Relaxed structures: SiC

A uniaxial stress strained SiC along [0001]. Positive strain is tensile. The atoms and the rest of the lattice relaxed, so that the only stress is the imposed one.

SiC (P63mc), relaxed in AM05 (ABINIT):
{"group": "P6_3mc", "cell": {"a": 3.072, "c": 5.039}, "sites": [["C", "2b", "1/3", "2/3", 0.3805], ["Si", "2b", "1/3", "2/3", 0.0045]]}

SiC (P63mc), relaxed in vdW-DF2 (SIESTA):
{"group": "P6_3mc", "cell": {"a": 3.154, "c": 5.186}, "sites": [["C", "2b", "1/3", "2/3", 0.3803], ["Si", "2b", "1/3", "2/3", 0.0047]]}

SiC (P63mc), -1.5% uniaxial strain along [0001], relaxed in AM05 (ABINIT):
{"group": "P6_3mc", "cell": {"a": 3.076, "c": 4.964}, "sites": [["C", "2b", "1/3", "2/3", 0.3815], ["Si", "2b", "1/3", "2/3", 0.0035]]}

SiC (P63mc), -1.5% uniaxial strain along [0001], relaxed in mBEEF (VASP):
{"group": "P6_3mc", "cell": {"a": 3.07, "c": 4.957}, "sites": [["C", "2b", "1/3", "2/3", 0.3814], ["Si", "2b", "1/3", "2/3", 0.0036]]}

SiC (P63mc), -1.5% uniaxial strain along [0001], relaxed in vdW-DF2 (SIESTA):
{"group": "P6_3mc", "cell": {"a": 3.156, "c": 5.108}, "sites": [["C", "2b", "1/3", "2/3", 0.3809], ["Si", "2b", "1/3", "2/3", 0.0041]]}

SiC (P63mc), -3% uniaxial strain along [0001], relaxed in AM05 (ABINIT):
{"group": "P6_3mc", "cell": {"a": 3.082, "c": 4.888}, "sites": [["C", "2b", "1/3", "2/3", 0.3827], ["Si", "2b", "1/3", "2/3", 0.0023]]}

SiC (P63mc), -3% uniaxial strain along [0001], relaxed in mBEEF (VASP):
{"group": "P6_3mc", "cell": {"a": 3.075, "c": 4.882}, "sites": [["C", "2b", "1/3", "2/3", 0.3825], ["Si", "2b", "1/3", "2/3", 0.0025]]}

SiC (P63mc), -3% uniaxial strain along [0001], relaxed in vdW-DF2 (SIESTA):
{"group": "P6_3mc", "cell": {"a": 3.159, "c": 5.03}, "sites": [["C", "2b", "1/3", "2/3", 0.3817], ["Si", "2b", "1/3", "2/3", 0.0033]]}

SiC (P63mc), -4.5% uniaxial strain along [0001], relaxed in PBEsol (Quantum ESPRESSO):
{"group": "P6_3mc", "cell": {"a": 3.092, "c": 4.82}, "sites": [["C", "2b", "1/3", "2/3", 0.3841], ["Si", "2b", "1/3", "2/3", 0.0009]]}

SiC (P63mc), -4.5% uniaxial strain along [0001], relaxed in AM05 (ABINIT):
{"group": "P6_3mc", "cell": {"a": 3.088, "c": 4.812}, "sites": [["C", "2b", "1/3", "2/3", 0.3842], ["Si", "2b", "1/3", "2/3", 0.0008]]}

SiC (P63mc), -4.5% uniaxial strain along [0001], relaxed in mBEEF (VASP):
{"group": "P6_3mc", "cell": {"a": 3.08, "c": 4.806}, "sites": [["C", "2b", "1/3", "2/3", 0.3838], ["Si", "2b", "1/3", "2/3", 0.0012]]}

SiC (P63mc), -4.5% uniaxial strain along [0001], relaxed in vdW-DF2 (SIESTA):
{"group": "P6_3mc", "cell": {"a": 3.162, "c": 4.953}, "sites": [["C", "2b", "1/3", "2/3", 0.3827], ["Si", "2b", "1/3", "2/3", 0.0023]]}

SiC (P63mc), -4.5% uniaxial strain along [0001], other dimensions held, relaxed in r2SCAN (VASP):
{"group": "P6_3mc", "cell": {"a": 3.074, "c": 4.82}, "sites": [["C", "2b", "1/3", "2/3", 0.3834], ["Si", "2b", "1/3", "2/3", 0.0016]]}

SiC (P63mc), -4.5% uniaxial strain along [0001], other dimensions held, relaxed in AM05 (ABINIT):
{"group": "P6_3mc", "cell": {"a": 3.072, "c": 4.812}, "sites": [["C", "2b", "1/3", "2/3", 0.3838], ["Si", "2b", "1/3", "2/3", 0.0012]]}

SiC (P63mc), -4.5% uniaxial strain along [0001], other dimensions held, relaxed in mBEEF (VASP):
{"group": "P6_3mc", "cell": {"a": 3.066, "c": 4.806}, "sites": [["C", "2b", "1/3", "2/3", 0.3836], ["Si", "2b", "1/3", "2/3", 0.0014]]}

SiC (P63mc), -4.5% uniaxial strain along [0001], other dimensions held, relaxed in vdW-DF2 (SIESTA):
{"group": "P6_3mc", "cell": {"a": 3.154, "c": 4.953}, "sites": [["C", "2b", "1/3", "2/3", 0.3826], ["Si", "2b", "1/3", "2/3", 0.0024]]}
